AgC4P3 (Ima2)

This crystal was derived from AgC4N3 (Ima2) by replacing N by P.

Method
We optimised the atoms and lattice with plane-wave r2SCAN+D3(BJ) in VASP, keeping the symmetry. We then ran the hybrid HSE06+D3(BJ) (VASP) on the result. For comparison we relaxed it with rev-vdW-DF2 (VASP).

Computing times, on virtual CPUs of a shared Intel Xeon server
Method | k-points | One run
r2SCAN+D3(BJ) (VASP) | 7×7×7 | 5.5 min on 12 CPUs
rev-vdW-DF2 (VASP) | 7×7×7 | 3.5 min on 16 CPUs
B1WC (VASP) | 4×4×4 | 30 min on 16 CPUs
HSE06+D3(BJ) (VASP) | 4×4×4 | 54 min on 16 CPUs
One run is the wall time to compute the 16-atom cell from scratch, at fixed geometry with those k-points, plus any analysis of its bands, orbitals and charges, which differs between methods.

An atom moved by 0.9 Å as the cell relaxed, so its bonds may not be those that it was built with. The formation energy's elemental references include diamond-cubic C and orthorhombic P. Optical values are for the mean permittivity over polarisations, from direct transitions, broadened by 0.1 eV or more, and lack excitons, local fields and phonons. They have a k-mesh of their own (10×10×10), which can leave them a few per cent off. For HSE06+D3(BJ) they come from the transitions of r2SCAN+D3(BJ), all moved by the difference between the direct gaps, which can jump by a few tenths of an eV where that gap changes its k-point or its bands. The onset of absorption is not the band gap. In tests on known crystals, it was typically 23% too low in PBEsol and 8% too low in r2SCAN, but 9% too high with the hybrid HSE06.

Structure
The crystal is orthorhombic (Ima2). Its primitive cell in POSCAR format:
AgC4P3
1.0
-4.1264 5.7235 3.3811
4.1264 -5.7235 3.3811
4.1264 5.7235 -3.3811
C P Ag
8 6 2
Direct
0.4863 0.6691 0.3172
0.3519 0.1691 0.6828
0.7237 0.8586 0.3651
0.4934 0.3586 0.6349
0.845 0.0941 0.5416
0.5525 0.3034 0.4584
0.845 0.8034 0.2509
0.5525 0.5941 0.7491
0.1433 0.9397 0.7036
0.236 0.4397 0.2964
0.9895 0.7463 0.1332
0.6131 0.8564 0.8668
0.9895 0.3564 0.7433
0.6131 0.2463 0.2567
0.2905 0.8761 0.9144
0.9616 0.3761 0.0856

Stability
In r2SCAN+D3(BJ) it is unstable against its elements.

Properties
Property | r2SCAN+D3(BJ) | HSE06+D3(BJ) | rev-vdW-DF2
Band gap (eV) | 0.18 | 0.48 | 0.06
Formation energy (eV/atom) | 0.900 | n/a | 0.909
Volume per atom (Å³) | 19.96 | n/a | 19.94
Onset of strong absorption (10 per μm), in eV | 0.76 | 0.99 | 0.62

The r2SCAN+D3(BJ) gap is so narrow that the bands may be crossed or inverted.